Computed properties of Zr2VSb (P4/mmm)

Zr2VSb was built from Hf2NbSb (P4/mmm) by replacing Hf by Zr, then replacing Nb by V.

We optimised the atoms and lattice with plane-wave r2SCAN in VASP, keeping the symmetry. We then ran RPA@r2SCAN (VASP) on the result. For comparison we relaxed it with PBEsol (Quantum ESPRESSO) and the machine-learned potential PET-OMat-S.

Computing times, on virtual CPUs of a shared Intel Xeon server
Method | k-points | One run
r2SCAN (VASP) | 11×11×7 | not given
PBEsol (Quantum ESPRESSO) | 11×11×7 | 1.7 min on 2 CPUs
RPA@r2SCAN (VASP) | n/a | not given
PET-OMat-S | n/a | under 1 s on 1 CPU
PBEsol+DMFT (w2dynamics) | 14×14×8 | not given
One run is the wall time to compute the 4-atom cell from scratch, at fixed geometry with those k-points, plus any analysis of its bands, orbitals and charges, which differs between methods. The RPA's time for a cell covers about twenty starts of its program, on the primitive cell and several k-meshes, which count as one run. DMFT's k-points and times are for primitive cells, which can have fewer atoms, and one run covers its bands and all the iterations of its loop.

The RPA's numerical error is about 5 meV per atom in a crystal with a clear gap and 15 in one without, or at times three times that, so it doesn't resolve smaller differences. The Fermi velocity is from interpolated bands, which at times puts it 10 to 20% too low. The density of states is a broadened average over interpolated bands, and can be 20% or more from the value at the Fermi level itself.

The crystal is tetragonal (P4/mmm). Its primitive cell in fractional coordinates:
a, b, c = 3.61, 3.61, 6.172 Å; α, β, γ = 90°, 90°, 90°
V 0.5 0.5 0
Sb 0.5 0.5 0.5
Zr 0 0 0.243
Zr 0 0 0.757

Property | r2SCAN | PBEsol | RPA@r2SCAN | PET-OMat-S
Formation energy (eV/atom) | −0.327 | −0.304 | −0.370 | −0.265
Volume per atom (Å³) | 20.11 | 19.42 | n/a | 20.27
Bulk modulus (GPa) | n/a | n/a | n/a | 110
Density of states at E_F (states/eV per atom) | 0.69 | 0.76 | n/a | n/a
Mean Fermi velocity (10⁵ m/s) | 3.4 | 3.1 | n/a | n/a

It has no band gap in r2SCAN, and the states at the Fermi level are mainly V d and Zr d. Dynamical mean-field theory (PBEsol+DMFT in w2dynamics; U = 4.9 eV and J = 0.64 eV on V d; a static U of 2 eV on Sb p) describes the paramagnet at 600 K. Such results depend on U and J, and some true Mott insulators stay metals. The paramagnet is a Fermi liquid. It has a mass enhancement of 1.5 and unscreened d moments of up to 0.8 μB.

At 0 K, PET-OMat-S finds no imaginary vibration in a supercell of 32 atoms.